Relaxed structures: V2MoSe6

Sheets with different numbers of layers were taken from layered V2MoSe6, stacked as in the bulk. Each sheet stands free in vacuum, and its atoms and in-plane lattice relaxed.

V2MoSe6 (C2/m), relaxed in rVV10:
{"group": "C2/m", "cell": {"a": 15.994, "b": 3.364, "c": 7.537, "beta": 111.1}, "sites": [["Mo", "2a", 0, 0, 0], ["Se", "4i", 0.0083, 0.5, 0.7436], ["Se", "4i", 0.1729, 0, 0.0764], ["Se", "4i", 0.1741, 0, 0.5582], ["V", "4i", 0.1467, 0.5, 0.2883]]}

A sheet of V2MoSe6 (C2/m), 1 layer, relaxed in r2SCAN+D3(BJ):
9
Lattice="8.7796 -0.0064 0 -0.6219 3.2519 0 0 0 16.4901" pbc="T T F"
Se 0.619 1.804 6.543
Se 6.264 2.883 6.516
Se 3.746 0.716 6.933
Mo 0 0 8.245
V 5.992 1.146 8.182
V 2.166 2.1 8.308
Se 4.412 2.529 9.557
Se 7.538 1.442 9.947
Se 1.893 0.362 9.974

A sheet of V2MoSe6 (C2/m), 1 layer, relaxed in rVV10:
9
Lattice="8.8907 -0.0029 0 -0.6285 3.2861 0 0 0 16.4901" pbc="T T F"
Se 0.625 1.823 6.503
Se 6.341 2.916 6.48
Se 3.79 0.725 6.898
Mo 0 0 8.245
V 6.074 1.162 8.183
V 2.188 2.122 8.307
Se 4.472 2.558 9.592
Se 1.922 0.368 10.01
Se 7.637 1.461 9.987

A sheet of V2MoSe6 (C2/m), 2 layers, relaxed in r2SCAN+D3(BJ):
18
Lattice="8.7922 -0.0056 0 -0.6225 3.255 0 0 0 22.8831" pbc="T T F"
Se 0.576 1.797 6.569
Se 6.224 2.877 6.556
Se 3.719 0.711 6.949
V 5.956 1.139 8.231
V 2.134 2.095 8.322
Mo 8.121 3.24 8.27
Se 4.376 2.524 9.592
Se 1.849 0.354 9.968
Se 7.522 1.439 9.974
Se 5.593 1.07 12.909
Se 2.474 2.16 12.915
Se 8.117 3.239 13.291
V 2.189 0.419 14.561
Mo 4.372 2.523 14.613
V 7.159 1.369 14.652
Se 0.604 1.803 15.935
Se 3.747 0.717 16.314
Se 6.268 2.886 16.327

A sheet of V2MoSe6 (C2/m), 2 layers, relaxed in rVV10:
18
Lattice="8.9188 -0.0026 0 -0.6303 3.2959 0 0 0 22.8831" pbc="T T F"
Se 0.578 1.819 6.489
Se 6.31 2.915 6.477
Se 3.765 0.72 6.883
V 6.052 1.157 8.187
Mo 8.236 3.283 8.23
V 2.148 2.119 8.285
Se 4.436 2.557 9.573
Se 1.873 0.358 9.968
Se 7.63 1.459 9.973
Se 5.675 1.085 12.91
Se 2.514 2.189 12.915
Se 8.238 3.284 13.31
V 2.239 0.428 14.598
V 7.253 1.387 14.696
Mo 4.439 2.557 14.653
Se 0.621 1.827 16
Se 3.809 0.728 16.394
Se 6.365 2.925 16.406
